Crystal record: ScBiGa2O6 (P-3)

ScBiGa2O6 was modelled from YGaO3 (P63cm) by replacing 50% of the Y by Sc in an ordered pattern, then replacing Y by Bi.

VASP relaxed the cell in r2SCAN, with PBE PAW potentials (O, Sc_sv, Ga_d, Bi_d), a 520 eV cutoff, Gaussian smearing of 0.02 eV. That geometry also served for the hybrid HSE06 (VASP). A copy was also relaxed with PBEsol (VASP) and the machine-learned potential MACE-MPA-0.

Computing times, on virtual CPUs of a shared Intel Xeon server
Method | k-points | One run
r2SCAN (VASP) | 5×5×2 | 3.2 min on 12 CPUs
PBEsol (VASP) | 5×5×2 | 1.8 min on 12 CPUs
mBEEF (VASP) | 5×5×2 | 5.5 min on 6 CPUs
HSE06 (VASP) | 3×3×1 | 14 min on 16 CPUs
DD-RSH-CAM (VASP) | 3×3×1 | 14 min on 16 CPUs
MACE-MPA-0 | n/a | 1.3 s on 1 CPU
One run is the wall time to compute the 30-atom cell from scratch, at fixed geometry with those k-points, plus any analysis of its bands, orbitals and charges, which differs between methods. One run of DD-RSH-CAM (VASP) leaves out the run for its permittivity.

Spin-orbit coupling is left out of the properties listed below, though the crystal holds Bi.

Trigonal, P-3 (No. 147), with a = 5.930 Å, c = 11.894 Å
O 2d (1/3, 2/3, 0.2691), 2d (2/3, 1/3, 0.2324), 2c (0, 0, 0.2243), 6g (0.0226, 0.3770, 0.0852), 6g (0.3142, 0.0285, 0.4047)
Ga 6g (0.3328, 0.0015, 0.2441)
Sc 2d (2/3, 1/3, 0.0183), 1b (0, 0, 1/2)
Bi 2d (1/3, 2/3, 0.4787), 1a (0, 0, 0)

Ga has 5 O at 1.91 to 2.01 Å.

Property | r2SCAN | HSE06 | PBEsol | MACE-MPA-0
Band gap (eV) | 2.87 | 3.74 | 2.39 | n/a
Formation energy (eV/atom) | −2.311 | n/a | −2.191 | −2.252
Volume per atom (Å³) | 12.07 | n/a | 11.99 | 12.42
Bulk modulus (GPa) | n/a | n/a | n/a | 155
Harmonic-mean electron mass (m_e) | 0.973 | n/a | 1.006 | n/a
Harmonic-mean hole mass (m_e) | 2.73 | n/a | 2.36 | n/a

In r2SCAN the gap is direct; the valence edge is mainly O p.

At 0 K, MACE-MPA-0 finds no imaginary vibration at the zone centre.